Trigonal LiSbNF from first principles

LiSbNF was derived from NaAsNCl (R3m; itself made from NaBiS2 by substitution) by replacing Cl by F, then replacing Na by Li, then replacing As by Sb.

We optimised the atoms and lattice with plane-wave PBE+D3(BJ) in VASP, keeping the symmetry. We then ran the hybrid PBE0@PBE (GPAW) on the result.

Computing times, on virtual CPUs of a shared server
Method | k-points | One run
PBE+D3(BJ) (VASP) | 10×10×10 | not given
PBE0@PBE (GPAW) | 6×6×6 | 19 min on 2 CPUs
One run is the wall time to compute the 4-atom cell from scratch, at fixed geometry with those k-points, plus any analysis of its bands, orbitals and charges, which differs between methods.

A machine-learned potential finds that this structure, once disturbed, distorts and gains at least 32 meV per atom.

The crystal is trigonal (R3m). Its primitive cell in extended XYZ format, in Å:
4
Lattice="-3.1999 0 0 1.5999 -2.7712 0 1.5999 0.9237 6.4241" pbc="T T T"
N 0 0 4.928
Li -1.6 -0.924 2.757
F 0 -1.847 2.365
Sb 0 -1.847 6.01

Li has 3 F at 1.89 Å; Sb has 3 N at 2.14 Å.

Band gap (eV): PBE+D3(BJ) gives 1.38, PBE0@PBE gives 3.03
Formation energy (eV/atom): PBE+D3(BJ) gives −1.130
Volume per atom (Å³): PBE+D3(BJ) gives 14.24
Harmonic-mean electron mass (m_e): PBE+D3(BJ) gives 0.705
Harmonic-mean hole mass (m_e): PBE+D3(BJ) gives 1.67
Highest TO phonon at Γ (cm⁻¹): PBE+D3(BJ) gives 544

In PBE+D3(BJ) the gap is indirect; the conduction edge is mainly N p and Sb p.

At 0 K, PBE+D3(BJ) finds no imaginary vibration at the zone centre.